Relaxed structures: ReMoO5

Hydrostatic pressure was applied to ReMoO5. The atoms and the lattice relaxed at each pressure.

ReMoO5 (Cc), relaxed in PBE (GPAW):
{"group": "Cc", "cell": {"a": 12.721, "b": 4.855, "c": 5.439, "beta": 101.36}, "sites": [["Mo", "4a", 0.359, 0.2493, 0.2093], ["O", "4a", 0.0006, 0.138, 0.75], ["O", "4a", 0.1143, 0.4591, 0.5037], ["O", "4a", 0.2006, 0.0616, 0.1295], ["O", "4a", 0.295, 0.4317, 0.8623], ["O", "4a", 0.3862, 0.0462, 0.5], ["Re", "4a", 0.1443, 0.2557, 0.7952]]}

ReMoO5 (Cc), at 2 GPa, relaxed in PBE (GPAW):
{"group": "Cc", "cell": {"a": 12.699, "b": 4.825, "c": 5.413, "beta": 101.52}, "sites": [["Mo", "4a", 0.3592, 0.2506, 0.2109], ["O", "4a", 0.0006, 0.1339, 0.7499], ["O", "4a", 0.1133, 0.4567, 0.4998], ["O", "4a", 0.2012, 0.0642, 0.1308], ["O", "4a", 0.2946, 0.4296, 0.8615], ["O", "4a", 0.3872, 0.0484, 0.5036], ["Re", "4a", 0.1439, 0.2543, 0.7936]]}

ReMoO5 (Cc), at 4 GPa, relaxed in PBE (GPAW):
{"group": "Cc", "cell": {"a": 12.679, "b": 4.797, "c": 5.388, "beta": 101.68}, "sites": [["Mo", "4a", 0.3595, 0.2521, 0.2126], ["O", "4a", 0.0006, 0.1297, 0.7498], ["O", "4a", 0.1123, 0.4544, 0.4959], ["O", "4a", 0.2018, 0.0667, 0.132], ["O", "4a", 0.2942, 0.4276, 0.8606], ["O", "4a", 0.3881, 0.0504, 0.5071], ["Re", "4a", 0.1435, 0.253, 0.7921]]}

ReMoO5 (Cc), at 8 GPa, relaxed in PBE (GPAW):
{"group": "Cc", "cell": {"a": 12.645, "b": 4.744, "c": 5.336, "beta": 102.08}, "sites": [["Mo", "4a", 0.36, 0.2549, 0.2163], ["O", "4a", 0.0006, 0.1217, 0.7496], ["O", "4a", 0.1105, 0.4496, 0.4875], ["O", "4a", 0.2028, 0.0719, 0.1343], ["O", "4a", 0.2936, 0.4231, 0.8589], ["O", "4a", 0.3899, 0.0546, 0.5149], ["Re", "4a", 0.1427, 0.2504, 0.7885]]}
